Tetragonal TaCoSe2 from first principles

TaCoSe2 was derived from VCoSe2 (P-4m2) by replacing V by Ta.

Method
We optimised the atoms and lattice with plane-wave r2SCAN+rVV10 in our DFT code, keeping the symmetry. We then ran the hybrid HSE06 (our DFT code) on the result. For comparison we relaxed it with rVV10 (our DFT code).

Computing times, on virtual CPUs of a shared AMD EPYC server
Method | k-points | One run
r2SCAN+rVV10 (our DFT code) | 9×9×6 | 88 s on 1 CPU
r2SCAN+rVV10 (VASP) | 9×9×6 | not given
rVV10 (our DFT code) | 9×9×6 | 47 s on 1 CPU
r2SCAN+SOC (VASP) | 9×9×6 | not given
r2SCAN (VASP) | 9×9×6 | not given
MS-PBEl (VASP) | 9×9×6 | not given
HISS (our DFT code) | 5×5×3 | 1.8 min on 1 CPU
HSE06 (our DFT code) | 7×7×5 | 76 s on 4 CPUs
HSE06 (VASP) | 8×8×6 | not given
PBEsol+DMFT (w2dynamics) | 12×12×8 | not given
One run is the wall time to compute the 4-atom cell from scratch, at fixed geometry with those k-points, plus any analysis of its bands, orbitals and charges, which differs between methods. HSE06 (VASP) takes its exact exchange from every second k-point along each axis. DMFT's k-points and times are for primitive cells, which can have fewer atoms, and one run covers its bands and all the iterations of its loop.

r2SCAN+rVV10 tends to overstate a metal's moments. HSE06 tends to make a metal's bands too wide and its moments too large, so a GGA is often nearer to measurement. The density of states is a broadened average over interpolated bands, and can be 20% or more from the value at the Fermi level itself. Bulk TaCoSe2 was computed with parallel spins. At its relaxed geometry under rVV10, the lower of two antiparallel starts ends within 15 meV per magnetic atom, so the true order is left open. That test may not hold for r2SCAN+rVV10, which finds much larger moments.

Structure
The crystal is tetragonal, P-4m2 (No. 115), with a = 3.723 Å, c = 6.027 Å. Its sites are Ta 1b (1/2, 1/2, 0); Co 1a (0, 0, 0); Se 2g (0, 1/2, 0.279).

Properties
Property | Method and value
Formation energy (eV/atom) | r2SCAN+rVV10 gives −0.435, rVV10 gives −0.350
Spin moment per atom (μB) | r2SCAN+rVV10 gives 0.13, HSE06 gives 0.21, rVV10 gives 0.06
Volume per atom (Å³) | r2SCAN+rVV10 gives 20.89, rVV10 gives 21.35
Bulk modulus (GPa) | r2SCAN+rVV10 gives 42, rVV10 gives 44
Density of states at E_F (states/eV per atom) | r2SCAN+rVV10 gives 0.52, HSE06 gives 0.30, rVV10 gives 0.66
Shear modulus (GPa) | r2SCAN+rVV10 gives 24, rVV10 gives 20

It has no band gap in r2SCAN+rVV10, and the states at the Fermi level are mainly Ta d and Co d. It has none in HSE06 either. Dynamical mean-field theory (PBEsol+DMFT in w2dynamics; U = 7.3 eV and J = 0.88 eV on Co d; a static U of 3 eV on Se p) describes the paramagnet at 600 K. Such results depend on U and J, and some true Mott insulators stay metals. The paramagnet is a Fermi liquid. It has a mass enhancement of 1.4 and no large unscreened d moment.

Stability
At 0 K, rVV10 finds no imaginary vibration at the zone centre.